Relaxed structures: Ru2GeSi

Biaxial strain was applied to Ru2GeSi in the (001) plane. Positive strain is tensile. The atoms and the rest of the lattice relaxed, so that the only stress is the imposed one.

Ru2GeSi (P21), -1% biaxial strain in the (001) plane, relaxed in PBEsol (Quantum ESPRESSO):
{"group": "P2_1", "cell": {"a": 4.705, "b": 4.713, "c": 4.824, "beta": 90.88}, "sites": [["Ge", "2a", 0.1624, 0.6578, 0.5874], ["Ru", "2a", 0.1357, 0.8725, 0.1155], ["Ru", "2a", 0.3692, 0.1298, 0.6243], ["Si", "2a", 0.3398, 0.3399, 0.0803]]}

Ru2GeSi (P21), -2% biaxial strain in the (001) plane, relaxed in PBEsol (Quantum ESPRESSO):
{"group": "P2_1", "cell": {"a": 4.657, "b": 4.665, "c": 4.886, "beta": 90.82}, "sites": [["Ge", "2a", 0.1617, 0.6547, 0.585], ["Ru", "2a", 0.1387, 0.8733, 0.1152], ["Ru", "2a", 0.3667, 0.1287, 0.6244], ["Si", "2a", 0.3409, 0.3433, 0.0768]]}

Ru2GeSi (P21), -3% biaxial strain in the (001) plane, relaxed in PBEsol (Quantum ESPRESSO):
{"group": "P2_1", "cell": {"a": 4.61, "b": 4.618, "c": 4.957, "beta": 90.76}, "sites": [["Ge", "2a", 0.1609, 0.6511, 0.5824], ["Ru", "2a", 0.1415, 0.8747, 0.1151], ["Ru", "2a", 0.3641, 0.127, 0.6248], ["Si", "2a", 0.342, 0.3472, 0.0731]]}

Ru2GeSi (P21), -3% biaxial strain in the (001) plane, other dimensions held, relaxed in PBEsol (Quantum ESPRESSO):
{"group": "P2_1", "cell": {"a": 4.61, "b": 4.618, "c": 4.767, "beta": 90.92}, "sites": [["Ge", "2a", 0.1605, 0.6561, 0.589], ["Ru", "2a", 0.1405, 0.8687, 0.1118], ["Ru", "2a", 0.365, 0.1333, 0.6199], ["Si", "2a", 0.342, 0.3419, 0.0815]]}
